Relaxed structures: Nb3MoRu2

A uniaxial stress strained Nb3MoRu2 along [001]. Positive strain is tensile. The atoms and the rest of the lattice relaxed, so that the only stress is the imposed one.

Nb3MoRu2 (P4/mmm), relaxed in rVV10 (Quantum ESPRESSO):
{"group": "P4/mmm", "cell": {"a": 3.223, "c": 9.593}, "sites": [["Mo", "1d", 0.5, 0.5, 0.5], ["Nb", "1a", 0, 0, 0], ["Nb", "2g", 0, 0, 0.3363], ["Ru", "2h", 0.5, 0.5, 0.1619]]}

Nb3MoRu2 (P4/mmm), relaxed in revTPSS (VASP):
{"group": "P4/mmm", "cell": {"a": 3.175, "c": 9.461}, "sites": [["Mo", "1d", 0.5, 0.5, 0.5], ["Nb", "1a", 0, 0, 0], ["Nb", "2g", 0, 0, 0.3362], ["Ru", "2h", 0.5, 0.5, 0.1621]]}

Nb3MoRu2 (P4/mmm), relaxed in MS0 (VASP):
{"group": "P4/mmm", "cell": {"a": 3.177, "c": 9.491}, "sites": [["Mo", "1d", 0.5, 0.5, 0.5], ["Nb", "1a", 0, 0, 0], ["Nb", "2g", 0, 0, 0.3369], ["Ru", "2h", 0.5, 0.5, 0.1619]]}

Nb3MoRu2 (P4/mmm), relaxed in LDA (SIESTA):
{"group": "P4/mmm", "cell": {"a": 3.156, "c": 9.375}, "sites": [["Mo", "1d", 0.5, 0.5, 0.5], ["Nb", "1a", 0, 0, 0], ["Nb", "2g", 0, 0, 0.336], ["Ru", "2h", 0.5, 0.5, 0.1616]]}

Nb3MoRu2 (P4/mmm), -1.5% uniaxial strain along [001], relaxed in r2SCAN (VASP):
{"group": "P4/mmm", "cell": {"a": 3.202, "c": 9.363}, "sites": [["Mo", "1d", 0.5, 0.5, 0.5], ["Nb", "1a", 0, 0, 0], ["Nb", "2g", 0, 0, 0.3363], ["Ru", "2h", 0.5, 0.5, 0.161]]}

Nb3MoRu2 (P4/mmm), -1.5% uniaxial strain along [001], relaxed in PBEsol (VASP):
{"group": "P4/mmm", "cell": {"a": 3.182, "c": 9.275}, "sites": [["Mo", "1d", 0.5, 0.5, 0.5], ["Nb", "1a", 0, 0, 0], ["Nb", "2g", 0, 0, 0.3357], ["Ru", "2h", 0.5, 0.5, 0.1612]]}

Nb3MoRu2 (P4/mmm), -1.5% uniaxial strain along [001], relaxed in revTPSS (VASP):
{"group": "P4/mmm", "cell": {"a": 3.19, "c": 9.319}, "sites": [["Mo", "1d", 0.5, 0.5, 0.5], ["Nb", "1a", 0, 0, 0], ["Nb", "2g", 0, 0, 0.3357], ["Ru", "2h", 0.5, 0.5, 0.1617]]}

Nb3MoRu2 (P4/mmm), -1.5% uniaxial strain along [001], relaxed in MS0 (VASP):
{"group": "P4/mmm", "cell": {"a": 3.192, "c": 9.348}, "sites": [["Mo", "1d", 0.5, 0.5, 0.5], ["Nb", "1a", 0, 0, 0], ["Nb", "2g", 0, 0, 0.3364], ["Ru", "2h", 0.5, 0.5, 0.1614]]}

Nb3MoRu2 (P4/mmm), -0.75% uniaxial strain along [001], relaxed in r2SCAN (VASP):
{"group": "P4/mmm", "cell": {"a": 3.195, "c": 9.434}, "sites": [["Mo", "1d", 0.5, 0.5, 0.5], ["Nb", "1a", 0, 0, 0], ["Nb", "2g", 0, 0, 0.3365], ["Ru", "2h", 0.5, 0.5, 0.1611]]}

Nb3MoRu2 (P4/mmm), -0.75% uniaxial strain along [001], relaxed in PBEsol (VASP):
{"group": "P4/mmm", "cell": {"a": 3.174, "c": 9.346}, "sites": [["Mo", "1d", 0.5, 0.5, 0.5], ["Nb", "1a", 0, 0, 0], ["Nb", "2g", 0, 0, 0.336], ["Ru", "2h", 0.5, 0.5, 0.1613]]}

Nb3MoRu2 (P4/mmm), -0.75% uniaxial strain along [001], relaxed in revTPSS (VASP):
{"group": "P4/mmm", "cell": {"a": 3.183, "c": 9.39}, "sites": [["Mo", "1d", 0.5, 0.5, 0.5], ["Nb", "1a", 0, 0, 0], ["Nb", "2g", 0, 0, 0.336], ["Ru", "2h", 0.5, 0.5, 0.1619]]}

Nb3MoRu2 (P4/mmm), -0.75% uniaxial strain along [001], relaxed in MS0 (VASP):
{"group": "P4/mmm", "cell": {"a": 3.184, "c": 9.42}, "sites": [["Mo", "1d", 0.5, 0.5, 0.5], ["Nb", "1a", 0, 0, 0], ["Nb", "2g", 0, 0, 0.3367], ["Ru", "2h", 0.5, 0.5, 0.1618]]}

Nb3MoRu2 (P4/mmm), +0.75% uniaxial strain along [001], relaxed in r2SCAN (VASP):
{"group": "P4/mmm", "cell": {"a": 3.181, "c": 9.577}, "sites": [["Mo", "1d", 0.5, 0.5, 0.5], ["Nb", "1a", 0, 0, 0], ["Nb", "2g", 0, 0, 0.337], ["Ru", "2h", 0.5, 0.5, 0.1615]]}

Nb3MoRu2 (P4/mmm), +0.75% uniaxial strain along [001], relaxed in PBEsol (VASP):
{"group": "P4/mmm", "cell": {"a": 3.159, "c": 9.487}, "sites": [["Mo", "1d", 0.5, 0.5, 0.5], ["Nb", "1a", 0, 0, 0], ["Nb", "2g", 0, 0, 0.3364], ["Ru", "2h", 0.5, 0.5, 0.1618]]}

Nb3MoRu2 (P4/mmm), +0.75% uniaxial strain along [001], relaxed in revTPSS (VASP):
{"group": "P4/mmm", "cell": {"a": 3.168, "c": 9.532}, "sites": [["Mo", "1d", 0.5, 0.5, 0.5], ["Nb", "1a", 0, 0, 0], ["Nb", "2g", 0, 0, 0.3364], ["Ru", "2h", 0.5, 0.5, 0.1624]]}

Nb3MoRu2 (P4/mmm), +0.75% uniaxial strain along [001], relaxed in MS0 (VASP):
{"group": "P4/mmm", "cell": {"a": 3.17, "c": 9.562}, "sites": [["Mo", "1d", 0.5, 0.5, 0.5], ["Nb", "1a", 0, 0, 0], ["Nb", "2g", 0, 0, 0.3371], ["Ru", "2h", 0.5, 0.5, 0.1619]]}

Nb3MoRu2 (P4/mmm), +1.5% uniaxial strain along [001], relaxed in r2SCAN (VASP):
{"group": "P4/mmm", "cell": {"a": 3.174, "c": 9.648}, "sites": [["Mo", "1d", 0.5, 0.5, 0.5], ["Nb", "1a", 0, 0, 0], ["Nb", "2g", 0, 0, 0.3371], ["Ru", "2h", 0.5, 0.5, 0.1618]]}

Nb3MoRu2 (P4/mmm), +1.5% uniaxial strain along [001], relaxed in PBEsol (VASP):
{"group": "P4/mmm", "cell": {"a": 3.152, "c": 9.558}, "sites": [["Mo", "1d", 0.5, 0.5, 0.5], ["Nb", "1a", 0, 0, 0], ["Nb", "2g", 0, 0, 0.3366], ["Ru", "2h", 0.5, 0.5, 0.1623]]}

Nb3MoRu2 (P4/mmm), +1.5% uniaxial strain along [001], relaxed in rVV10 (Quantum ESPRESSO):
{"group": "P4/mmm", "cell": {"a": 3.208, "c": 9.736}, "sites": [["Mo", "1d", 0.5, 0.5, 0.5], ["Nb", "1a", 0, 0, 0], ["Nb", "2g", 0, 0, 0.3366], ["Ru", "2h", 0.5, 0.5, 0.1627]]}

Nb3MoRu2 (P4/mmm), +1.5% uniaxial strain along [001], relaxed in revTPSS (VASP):
{"group": "P4/mmm", "cell": {"a": 3.16, "c": 9.603}, "sites": [["Mo", "1d", 0.5, 0.5, 0.5], ["Nb", "1a", 0, 0, 0], ["Nb", "2g", 0, 0, 0.3365], ["Ru", "2h", 0.5, 0.5, 0.1629]]}

Nb3MoRu2 (P4/mmm), +1.5% uniaxial strain along [001], relaxed in MS0 (VASP):
{"group": "P4/mmm", "cell": {"a": 3.164, "c": 9.633}, "sites": [["Mo", "1d", 0.5, 0.5, 0.5], ["Nb", "1a", 0, 0, 0], ["Nb", "2g", 0, 0, 0.3372], ["Ru", "2h", 0.5, 0.5, 0.1619]]}

Nb3MoRu2 (P4/mmm), +1.5% uniaxial strain along [001], relaxed in LDA (SIESTA):
{"group": "P4/mmm", "cell": {"a": 3.14, "c": 9.516}, "sites": [["Mo", "1d", 0.5, 0.5, 0.5], ["Nb", "1a", 0, 0, 0], ["Nb", "2g", 0, 0, 0.3364], ["Ru", "2h", 0.5, 0.5, 0.1625]]}

Nb3MoRu2 (P4/mmm), +1.5% uniaxial strain along [001], other dimensions held, relaxed in r2SCAN (VASP):
{"group": "P4/mmm", "cell": {"a": 3.188, "c": 9.648}, "sites": [["Mo", "1d", 0.5, 0.5, 0.5], ["Nb", "1a", 0, 0, 0], ["Nb", "2g", 0, 0, 0.3372], ["Ru", "2h", 0.5, 0.5, 0.1613]]}

Nb3MoRu2 (P4/mmm), +1.5% uniaxial strain along [001], other dimensions held, relaxed in PBEsol (VASP):
{"group": "P4/mmm", "cell": {"a": 3.167, "c": 9.558}, "sites": [["Mo", "1d", 0.5, 0.5, 0.5], ["Nb", "1a", 0, 0, 0], ["Nb", "2g", 0, 0, 0.3367], ["Ru", "2h", 0.5, 0.5, 0.1617]]}

Nb3MoRu2 (P4/mmm), +1.5% uniaxial strain along [001], other dimensions held, relaxed in revTPSS (VASP):
{"group": "P4/mmm", "cell": {"a": 3.175, "c": 9.603}, "sites": [["Mo", "1d", 0.5, 0.5, 0.5], ["Nb", "1a", 0, 0, 0], ["Nb", "2g", 0, 0, 0.3366], ["Ru", "2h", 0.5, 0.5, 0.1623]]}

Nb3MoRu2 (P4/mmm), +1.5% uniaxial strain along [001], other dimensions held, relaxed in MS0 (VASP):
{"group": "P4/mmm", "cell": {"a": 3.177, "c": 9.633}, "sites": [["Mo", "1d", 0.5, 0.5, 0.5], ["Nb", "1a", 0, 0, 0], ["Nb", "2g", 0, 0, 0.3373], ["Ru", "2h", 0.5, 0.5, 0.1616]]}
